Relaxed structures: Pd9AlIn2

Biaxial strain was applied to Pd9AlIn2 in the (001) plane. Positive strain is tensile. Indices refer to the conventional cell of the ordered crystal (Immm). On the tetragonal axes of the simpler crystal in which Al and In aren't told apart, (001) is of the type {100}. The atoms and the rest of the lattice relaxed, so that the only stress is the imposed one.

Pd9AlIn2 (Immm), relaxed in HSEsol:
{"group": "Immm", "cell": {"a": 4.116, "b": 7.138, "c": 12.306}, "sites": [["Al", "2d", 0, 0.5, 0], ["In", "4j", 0, 0.5, 0.339], ["Pd", "2a", 0, 0, 0], ["Pd", "4h", 0, 0.2261, 0.5], ["Pd", "4i", 0, 0, 0.325], ["Pd", "8l", 0, 0.2612, 0.1619]]}

Pd9AlIn2 (Immm), +0.8% biaxial strain in the (001) plane, relaxed in r2SCAN:
{"group": "Immm", "cell": {"a": 4.164, "b": 7.356, "c": 12.225}, "sites": [["Al", "2d", 0, 0.5, 0], ["In", "4j", 0, 0.5, 0.3394], ["Pd", "2a", 0, 0, 0], ["Pd", "4h", 0, 0.2271, 0.5], ["Pd", "4i", 0, 0, 0.3249], ["Pd", "8l", 0, 0.2625, 0.1618]]}

Pd9AlIn2 (Immm), +0.8% biaxial strain in the (001) plane, relaxed in PBEsol:
{"group": "Immm", "cell": {"a": 4.115, "b": 7.374, "c": 12.095}, "sites": [["Al", "2d", 0, 0.5, 0], ["In", "4j", 0, 0.5, 0.3384], ["Pd", "2a", 0, 0, 0], ["Pd", "4h", 0, 0.2307, 0.5], ["Pd", "4i", 0, 0, 0.3272], ["Pd", "8l", 0, 0.2606, 0.1626]]}

Pd9AlIn2 (Immm), +0.8% biaxial strain in the (001) plane, relaxed in HSE06:
{"group": "Immm", "cell": {"a": 4.204, "b": 7.243, "c": 12.326}, "sites": [["Al", "2d", 0, 0.5, 0], ["In", "4j", 0, 0.5, 0.3399], ["Pd", "2a", 0, 0, 0], ["Pd", "4h", 0, 0.2245, 0.5], ["Pd", "4i", 0, 0, 0.323], ["Pd", "8l", 0, 0.2643, 0.1611]]}

Pd9AlIn2 (Immm), +0.8% biaxial strain in the (001) plane, relaxed in HSEsol:
{"group": "Immm", "cell": {"a": 4.148, "b": 7.196, "c": 12.181}, "sites": [["Al", "2d", 0, 0.5, 0], ["In", "4j", 0, 0.5, 0.3394], ["Pd", "2a", 0, 0, 0], ["Pd", "4h", 0, 0.2271, 0.5], ["Pd", "4i", 0, 0, 0.3245], ["Pd", "8l", 0, 0.2628, 0.1618]]}

Pd9AlIn2 (Immm), +1.6% biaxial strain in the (001) plane, relaxed in r2SCAN:
{"group": "Immm", "cell": {"a": 4.197, "b": 7.414, "c": 12.087}, "sites": [["Al", "2d", 0, 0.5, 0], ["In", "4j", 0, 0.5, 0.3397], ["Pd", "2a", 0, 0, 0], ["Pd", "4h", 0, 0.2283, 0.5], ["Pd", "4i", 0, 0, 0.3245], ["Pd", "8l", 0, 0.2641, 0.1616]]}

Pd9AlIn2 (Immm), +1.6% biaxial strain in the (001) plane, relaxed in PBEsol:
{"group": "Immm", "cell": {"a": 4.148, "b": 7.432, "c": 11.963}, "sites": [["Al", "2d", 0, 0.5, 0], ["In", "4j", 0, 0.5, 0.3385], ["Pd", "2a", 0, 0, 0], ["Pd", "4h", 0, 0.2322, 0.5], ["Pd", "4i", 0, 0, 0.327], ["Pd", "8l", 0, 0.2619, 0.1624]]}

Pd9AlIn2 (Immm), +1.6% biaxial strain in the (001) plane, relaxed in HSE06:
{"group": "Immm", "cell": {"a": 4.237, "b": 7.301, "c": 12.19}, "sites": [["Al", "2d", 0, 0.5, 0], ["In", "4j", 0, 0.5, 0.3404], ["Pd", "2a", 0, 0, 0], ["Pd", "4h", 0, 0.2252, 0.5], ["Pd", "4i", 0, 0, 0.3222], ["Pd", "8l", 0, 0.2662, 0.1609]]}

Pd9AlIn2 (Immm), +1.6% biaxial strain in the (001) plane, relaxed in HSEsol:
{"group": "Immm", "cell": {"a": 4.181, "b": 7.253, "c": 12.045}, "sites": [["Al", "2d", 0, 0.5, 0], ["In", "4j", 0, 0.5, 0.3398], ["Pd", "2a", 0, 0, 0], ["Pd", "4h", 0, 0.2279, 0.5], ["Pd", "4i", 0, 0, 0.3238], ["Pd", "8l", 0, 0.2646, 0.1616]]}

Pd9AlIn2 (Immm), +2.4% biaxial strain in the (001) plane, relaxed in r2SCAN:
{"group": "Immm", "cell": {"a": 4.23, "b": 7.472, "c": 11.951}, "sites": [["Al", "2d", 0, 0.5, 0], ["In", "4j", 0, 0.5, 0.3399], ["Pd", "2a", 0, 0, 0], ["Pd", "4h", 0, 0.2296, 0.5], ["Pd", "4i", 0, 0, 0.324], ["Pd", "8l", 0, 0.2656, 0.1614]]}

Pd9AlIn2 (Immm), +2.4% biaxial strain in the (001) plane, relaxed in PBEsol:
{"group": "Immm", "cell": {"a": 4.18, "b": 7.491, "c": 11.829}, "sites": [["Al", "2d", 0, 0.5, 0], ["In", "4j", 0, 0.5, 0.3386], ["Pd", "2a", 0, 0, 0], ["Pd", "4h", 0, 0.2336, 0.5], ["Pd", "4i", 0, 0, 0.3269], ["Pd", "8l", 0, 0.263, 0.1622]]}

Pd9AlIn2 (Immm), +2.4% biaxial strain in the (001) plane, relaxed in HSE06:
{"group": "Immm", "cell": {"a": 4.27, "b": 7.358, "c": 12.055}, "sites": [["Al", "2d", 0, 0.5, 0], ["In", "4j", 0, 0.5, 0.3409], ["Pd", "2a", 0, 0, 0], ["Pd", "4h", 0, 0.2259, 0.5], ["Pd", "4i", 0, 0, 0.3213], ["Pd", "8l", 0, 0.268, 0.1606]]}

Pd9AlIn2 (Immm), +2.4% biaxial strain in the (001) plane, relaxed in HSEsol:
{"group": "Immm", "cell": {"a": 4.214, "b": 7.31, "c": 11.91}, "sites": [["Al", "2d", 0, 0.5, 0], ["In", "4j", 0, 0.5, 0.3402], ["Pd", "2a", 0, 0, 0], ["Pd", "4h", 0, 0.2288, 0.5], ["Pd", "4i", 0, 0, 0.323], ["Pd", "8l", 0, 0.2662, 0.1613]]}

Pd9AlIn2 (Immm), +2.4% biaxial strain in the (001) plane, other dimensions held, relaxed in r2SCAN:
{"group": "Immm", "cell": {"a": 4.23, "b": 7.472, "c": 12.357}, "sites": [["Al", "2d", 0, 0.5, 0], ["In", "4j", 0, 0.5, 0.3396], ["Pd", "2a", 0, 0, 0], ["Pd", "4h", 0, 0.2258, 0.5], ["Pd", "4i", 0, 0, 0.3241], ["Pd", "8l", 0, 0.2638, 0.1612]]}

Pd9AlIn2 (Immm), +2.4% biaxial strain in the (001) plane, other dimensions held, relaxed in PBEsol:
{"group": "Immm", "cell": {"a": 4.18, "b": 7.491, "c": 12.224}, "sites": [["Al", "2d", 0, 0.5, 0], ["In", "4j", 0, 0.5, 0.3385], ["Pd", "2a", 0, 0, 0], ["Pd", "4h", 0, 0.2302, 0.5], ["Pd", "4i", 0, 0, 0.3268], ["Pd", "8l", 0, 0.2616, 0.1622]]}

Pd9AlIn2 (Immm), +2.4% biaxial strain in the (001) plane, other dimensions held, relaxed in HSE06:
{"group": "Immm", "cell": {"a": 4.27, "b": 7.358, "c": 12.452}, "sites": [["Al", "2d", 0, 0.5, 0], ["In", "4j", 0, 0.5, 0.3401], ["Pd", "2a", 0, 0, 0], ["Pd", "4h", 0, 0.2231, 0.5], ["Pd", "4i", 0, 0, 0.3221], ["Pd", "8l", 0, 0.2659, 0.1605]]}

Pd9AlIn2 (Immm), +2.4% biaxial strain in the (001) plane, other dimensions held, relaxed in HSEsol:
{"group": "Immm", "cell": {"a": 4.214, "b": 7.31, "c": 12.306}, "sites": [["Al", "2d", 0, 0.5, 0], ["In", "4j", 0, 0.5, 0.3395], ["Pd", "2a", 0, 0, 0], ["Pd", "4h", 0, 0.2261, 0.5], ["Pd", "4i", 0, 0, 0.3238], ["Pd", "8l", 0, 0.2641, 0.1613]]}
